Relaxed structures: ZrSn2S6

In a sheet of ZrSn2S6, a fraction x of the S atoms was replaced by Se. Every composition used one cell of 9 atoms with 6 of these sites, and the atoms and the in-plane lattice relaxed.

A sheet of ZrSn2SeS5, relaxed in r2SCAN (VASP):
9
Lattice="-9.8473 0.0018 0 0.6944 -3.6341 0 0 0 15.9975" pbc="T T F"
S -8.094 -3.43 6.522
S -5.201 -0.994 6.501
S -1.725 -2.213 6.579
Zr -5.922 -3.015 7.921
Sn -9.426 -1.801 7.994
Sn -3.121 -0.596 8.022
S -3.839 -2.617 9.441
S -7.265 -1.388 9.39
Se -0.961 -0.184 9.618

A sheet of ZrSn2SeS5, relaxed in PBEsol (VASP):
9
Lattice="-9.7547 0.0021 0 0.688 -3.6006 0 0 0 15.9975" pbc="T T F"
S -8.021 -3.399 6.504
S -5.153 -0.985 6.48
S -1.714 -2.194 6.584
Zr -5.87 -2.988 7.889
Sn -9.33 -1.783 8.001
Sn -3.094 -0.591 8.045
S -7.172 -1.37 9.385
S -3.83 -2.598 9.456
Se -0.941 -0.18 9.643

A sheet of ZrSn2Se3S3, relaxed in r2SCAN (VASP):
9
Lattice="-10.0059 -0.0051 0 0.703 -3.6793 0 0 0 16.0515" pbc="T T F"
Se -8.138 -3.462 6.389
Se -1.818 -2.254 6.443
S -5.337 -1.02 6.692
Sn -9.591 -1.833 7.954
Zr -6.027 -3.058 8.099
Sn -3.149 -0.602 8.082
S -0.937 -0.179 9.411
S -7.486 -1.43 9.465
Se -3.817 -2.636 9.696

A sheet of ZrSn2Se3S3, relaxed in PBEsol (VASP):
9
Lattice="-9.9061 -0.0046 0 0.6962 -3.6434 0 0 0 16.0515" pbc="T T F"
Se -8.025 -3.422 6.378
Se -1.809 -2.234 6.414
S -5.31 -1.015 6.694
Sn -9.495 -1.814 7.933
Zr -5.962 -3.028 8.135
Sn -3.127 -0.597 8.069
S -0.926 -0.177 9.407
S -7.409 -1.416 9.489
Se -3.774 -2.609 9.712

A sheet of ZrSn2Se5S, relaxed in r2SCAN (VASP):
9
Lattice="-10.1446 -0.0053 0 0.7127 -3.73 0 0 0 16.1054" pbc="T T F"
Se -8.346 -3.528 6.413
Se -1.81 -2.279 6.541
S -5.366 -1.025 6.596
Zr -6.101 -3.099 7.866
Sn -9.695 -1.853 8.069
Sn -3.184 -0.608 8.151
Se -7.486 -1.431 9.545
Se -3.983 -2.694 9.634
Se -0.97 -0.185 9.659

A sheet of ZrSn2Se5S, relaxed in PBEsol (VASP):
9
Lattice="-10.0314 -0.003 0 0.7056 -3.6928 0 0 0 16.1054" pbc="T T F"
Se -8.295 -3.499 6.393
S -5.274 -1.008 6.54
Se -1.781 -2.254 6.589
Zr -6.043 -3.069 7.748
Sn -9.572 -1.829 8.117
Sn -3.139 -0.6 8.219
Se -7.341 -1.403 9.504
Se -4.025 -2.683 9.633
Se -0.944 -0.18 9.731

A sheet of ZrSn2Se6, relaxed in r2SCAN (VASP):
9
Lattice="-10.1917 -0.0008 0 0.7177 -3.7561 0 0 0 16.1324" pbc="T T F"
Se -8.332 -3.539 6.479
Se -1.797 -2.29 6.507
Se -5.427 -1.037 6.498
Sn -9.766 -1.866 8.046
Zr -6.132 -3.118 8.066
Sn -3.216 -0.615 8.086
Se -7.556 -1.444 9.634
Se -0.994 -0.19 9.626
Se -3.932 -2.698 9.653
